Relaxed structures: LuScH2Br4

The Sc and Lu atoms of LuScH2Br4 were arranged in different patterns on the sites that they share. All patterns used one cell of 24 atoms with 6 of these sites, and the atoms and the lattice relaxed.

LuScH2Br4 (P-6m2), relaxed in HSE06+D3 (VASP):
{"group": "P-6m2", "cell": {"a": 3.663, "c": 14.297}, "sites": [["Br", "2h", "1/3", "2/3", 0.1337], ["Br", "2i", "2/3", "1/3", 0.3734], ["H", "1d", "1/3", "2/3", 0.5], ["H", "1e", "2/3", "1/3", 0], ["Lu", "1a", 0, 0, 0], ["Sc", "1b", 0, 0, 0.5]]}

LuScH2Br4 (P-6m2), relaxed in rev-vdW-DF2 (VASP):
{"group": "P-6m2", "cell": {"a": 3.654, "c": 13.894}, "sites": [["Br", "2h", "1/3", "2/3", 0.3618], ["Br", "2i", "2/3", "1/3", 0.1313], ["H", "1c", "1/3", "2/3", 0], ["H", "1f", "2/3", "1/3", 0.5], ["Lu", "1b", 0, 0, 0.5], ["Sc", "1a", 0, 0, 0]]}

LuScH2Br4 (P-6m2), relaxed in r2SCAN+D3(BJ) (VASP):
{"group": "P-6m2", "cell": {"a": 3.656, "c": 13.909}, "sites": [["Br", "2h", "1/3", "2/3", 0.1374], ["Br", "2i", "2/3", "1/3", 0.3692], ["H", "1d", "1/3", "2/3", 0.5], ["H", "1e", "2/3", "1/3", 0], ["Lu", "1a", 0, 0, 0], ["Sc", "1b", 0, 0, 0.5]]}

LuScH2Br4 (P-62m), relaxed in rev-vdW-DF2 (VASP):
{"group": "P-62m", "cell": {"a": 6.327, "c": 13.899}, "sites": [["Br", "6i", 0, 0.3383, 0.1336], ["Br", "6i", 0, 0.6712, 0.3641], ["H", "3f", 0, 0.6579, 0], ["H", "3g", 0, 0.3237, 0.5], ["Lu", "1a", 0, 0, 0], ["Lu", "2d", "1/3", "2/3", 0.5], ["Sc", "1b", 0, 0, 0.5], ["Sc", "2c", "1/3", "2/3", 0]]}

LuScH2Br4 (P-62m), relaxed in r2SCAN+D3(BJ) (VASP):
{"group": "P-62m", "cell": {"a": 6.331, "c": 13.92}, "sites": [["Br", "6i", 0, 0.3293, 0.1352], ["Br", "6i", 0, 0.6621, 0.367], ["H", "3f", 0, 0.6763, 0], ["H", "3g", 0, 0.3419, 0.5], ["Lu", "1b", 0, 0, 0.5], ["Lu", "2c", "1/3", "2/3", 0], ["Sc", "1a", 0, 0, 0], ["Sc", "2d", "1/3", "2/3", 0.5]]}

LuScH2Br4 (P-6), relaxed in rev-vdW-DF2 (VASP):
{"group": "P-6", "cell": {"a": 6.328, "c": 13.911}, "sites": [["Br", "6l", 0.0001, 0.3291, 0.1358], ["Br", "6l", 0.3335, 0.3286, 0.3665], ["H", "3j", 0.3236, 0.3236, 0], ["H", "3k", 0.3332, 0.0088, 0.5], ["Lu", "1c", "1/3", "2/3", 0], ["Lu", "1d", "1/3", "2/3", 0.5], ["Lu", "1e", "2/3", "1/3", 0], ["Sc", "1a", 0, 0, 0], ["Sc", "1b", 0, 0, 0.5], ["Sc", "1f", "2/3", "1/3", 0.5]]}

LuScH2Br4 (P-6), relaxed in r2SCAN+D3(BJ) (VASP):
{"group": "P-6", "cell": {"a": 6.331, "c": 13.917}, "sites": [["Br", "6l", 0.0001, 0.6707, 0.3648], ["Br", "6l", 0.3334, 0.0045, 0.133], ["H", "3j", 0.3333, 0.3246, 0], ["H", "3k", 0.3237, 0.0001, 0.5], ["Lu", "1c", "1/3", "2/3", 0], ["Lu", "1d", "1/3", "2/3", 0.5], ["Lu", "1f", "2/3", "1/3", 0.5], ["Sc", "1a", 0, 0, 0], ["Sc", "1b", 0, 0, 0.5], ["Sc", "1e", "2/3", "1/3", 0]]}
